Relaxed structures: MnAu5Al

One point defect at a time was put into MnAu5Al: Mn-on-Al antisite; Mn vacancy; Au-on-Mn antisite. The perfect cell has 28 atoms. Its lattice was held, and the atoms relaxed.

MnAu5Al (P4/mmm), spin-polarized, relaxed in r2SCAN:
{"group": "P4/mmm", "cell": {"a": 4.203, "c": 6.991}, "sites": [["Al", "1d", 0.5, 0.5, 0.5], ["Au", "1c", 0.5, 0.5, 0], ["Au", "4i", 0, 0.5, 0.2833], ["Mn", "1a", 0, 0, 0]]}

MnAu5Al (P4/mmm), spin-polarized, relaxed in PBEsol:
{"group": "P4/mmm", "cell": {"a": 4.147, "c": 6.98}, "sites": [["Al", "1d", 0.5, 0.5, 0.5], ["Au", "1c", 0.5, 0.5, 0], ["Au", "4i", 0, 0.5, 0.2807], ["Mn", "1a", 0, 0, 0]]}

MnAu5Al (P4/mmm), spin-polarized, relaxed in r2SCAN+rVV10:
{"group": "P4/mmm", "cell": {"a": 4.178, "c": 6.969}, "sites": [["Al", "1d", 0.5, 0.5, 0.5], ["Au", "1c", 0.5, 0.5, 0], ["Au", "4i", 0, 0.5, 0.283], ["Mn", "1a", 0, 0, 0]]}

A neutral Mn-on-Al antisite in MnAu5Al (P4/mmm), 28-atom cell, spin-polarized, relaxed in r2SCAN:
{"group": "I4mm", "cell": {"a": 5.944, "c": 27.966}, "sites": [["Al", "2a", 0, 0, 0.3761], ["Al", "2a", 0, 0, 0.6254], ["Al", "2a", 0, 0, 0.8739], ["Au", "2a", 0, 0, 0.0009], ["Au", "2a", 0, 0, 0.2497], ["Au", "2a", 0, 0, 0.4975], ["Au", "2a", 0, 0, 0.752], ["Au", "8c", 0.246, 0.246, 0.5693], ["Au", "8c", 0.2477, 0.2477, 0.6807], ["Au", "8c", 0.248, 0.248, 0.9289], ["Au", "8c", 0.2483, 0.2483, 0.3212], ["Mn", "2a", 0, 0, 0.1244], ["Mn", "4b", 0, 0.5, 0.2503], ["Mn", "4b", 0, 0.5, 0.4996]]}

A neutral Mn-on-Al antisite in MnAu5Al (P4/mmm), 28-atom cell, spin-polarized, relaxed in PBEsol:
{"group": "I4mm", "cell": {"a": 5.865, "c": 27.918}, "sites": [["Al", "2a", 0, 0, 0.3757], ["Al", "2a", 0, 0, 0.6256], ["Al", "2a", 0, 0, 0.8744], ["Au", "2a", 0, 0, 0.0007], ["Au", "2a", 0, 0, 0.2501], ["Au", "2a", 0, 0, 0.4986], ["Au", "2a", 0, 0, 0.7507], ["Au", "8c", 0.2474, 0.2474, 0.5692], ["Au", "8c", 0.2488, 0.2488, 0.9297], ["Au", "8c", 0.2492, 0.2492, 0.3203], ["Au", "8c", 0.2495, 0.2495, 0.6808], ["Mn", "2a", 0, 0, 0.1244], ["Mn", "4b", 0, 0.5, 0.25], ["Mn", "4b", 0, 0.5, 0.4999]]}

A neutral Mn-on-Al antisite in MnAu5Al (P4/mmm), 28-atom cell, spin-polarized, relaxed in r2SCAN+rVV10:
{"group": "I4mm", "cell": {"a": 5.908, "c": 27.877}, "sites": [["Al", "2a", 0, 0, 0.3761], ["Al", "2a", 0, 0, 0.6254], ["Al", "2a", 0, 0, 0.874], ["Au", "2a", 0, 0, 0.0008], ["Au", "2a", 0, 0, 0.2498], ["Au", "2a", 0, 0, 0.4977], ["Au", "2a", 0, 0, 0.7518], ["Au", "8c", 0.2462, 0.2462, 0.5693], ["Au", "8c", 0.248, 0.248, 0.6807], ["Au", "8c", 0.2482, 0.2482, 0.929], ["Au", "8c", 0.2484, 0.2484, 0.3211], ["Mn", "2a", 0, 0, 0.1244], ["Mn", "4b", 0, 0.5, 0.2503], ["Mn", "4b", 0, 0.5, 0.4996]]}

A neutral Mn vacancy in MnAu5Al (P4/mmm), 28-atom cell, spin-polarized, relaxed in r2SCAN:
{"group": "I4/mmm", "cell": {"a": 5.944, "c": 27.966}, "sites": [["Al", "8g", 0, 0.5, 0.1235], ["Au", "4c", 0, 0.5, 0], ["Au", "4d", 0, 0.5, 0.25], ["Au", "16m", 0.2481, 0.2481, 0.0693], ["Au", "16m", 0.2497, 0.2497, 0.3213], ["Mn", "2b", 0, 0, 0.5], ["Mn", "4e", 0, 0, 0.2501]]}

A neutral Mn vacancy in MnAu5Al (P4/mmm), 28-atom cell, spin-polarized, relaxed in PBEsol:
{"group": "I4/mmm", "cell": {"a": 5.865, "c": 27.918}, "sites": [["Al", "8g", 0, 0.5, 0.1237], ["Au", "4c", 0, 0.5, 0], ["Au", "4d", 0, 0.5, 0.25], ["Au", "16m", 0.2484, 0.2484, 0.0688], ["Au", "16m", 0.2496, 0.2496, 0.3206], ["Mn", "2b", 0, 0, 0.5], ["Mn", "4e", 0, 0, 0.2501]]}

A neutral Mn vacancy in MnAu5Al (P4/mmm), 28-atom cell, spin-polarized, relaxed in r2SCAN+rVV10:
{"group": "I4/mmm", "cell": {"a": 5.908, "c": 27.877}, "sites": [["Al", "8g", 0, 0.5, 0.1235], ["Au", "4c", 0, 0.5, 0], ["Au", "4d", 0, 0.5, 0.25], ["Au", "16m", 0.2476, 0.2476, 0.0691], ["Au", "16m", 0.2496, 0.2496, 0.3213], ["Mn", "2b", 0, 0, 0.5], ["Mn", "4e", 0, 0, 0.2501]]}

A neutral Au-on-Mn antisite in MnAu5Al (P4/mmm), 28-atom cell, spin-polarized, relaxed in r2SCAN:
{"group": "I4/mmm", "cell": {"a": 5.944, "c": 27.966}, "sites": [["Al", "8g", 0, 0.5, 0.1255], ["Au", "2a", 0, 0, 0], ["Au", "4c", 0, 0.5, 0], ["Au", "4d", 0, 0.5, 0.25], ["Au", "16m", 0.247, 0.247, 0.4282], ["Au", "16m", 0.2495, 0.2495, 0.1795], ["Mn", "2b", 0, 0, 0.5], ["Mn", "4e", 0, 0, 0.2503]]}

A neutral Au-on-Mn antisite in MnAu5Al (P4/mmm), 28-atom cell, spin-polarized, relaxed in PBEsol:
{"group": "I4/mmm", "cell": {"a": 5.865, "c": 27.918}, "sites": [["Al", "8g", 0, 0.5, 0.1256], ["Au", "2a", 0, 0, 0], ["Au", "4c", 0, 0.5, 0], ["Au", "4d", 0, 0.5, 0.25], ["Au", "16m", 0.2468, 0.2468, 0.4287], ["Au", "16m", 0.2496, 0.2496, 0.1802], ["Mn", "2b", 0, 0, 0.5], ["Mn", "4e", 0, 0, 0.2503]]}

A neutral Au-on-Mn antisite in MnAu5Al (P4/mmm), 28-atom cell, spin-polarized, relaxed in r2SCAN+rVV10:
{"group": "I4/mmm", "cell": {"a": 5.908, "c": 27.877}, "sites": [["Al", "8g", 0, 0.5, 0.1255], ["Au", "2a", 0, 0, 0], ["Au", "4c", 0, 0.5, 0], ["Au", "4d", 0, 0.5, 0.25], ["Au", "16m", 0.2471, 0.2471, 0.4283], ["Au", "16m", 0.2496, 0.2496, 0.1796], ["Mn", "2b", 0, 0, 0.5], ["Mn", "4e", 0, 0, 0.2503]]}
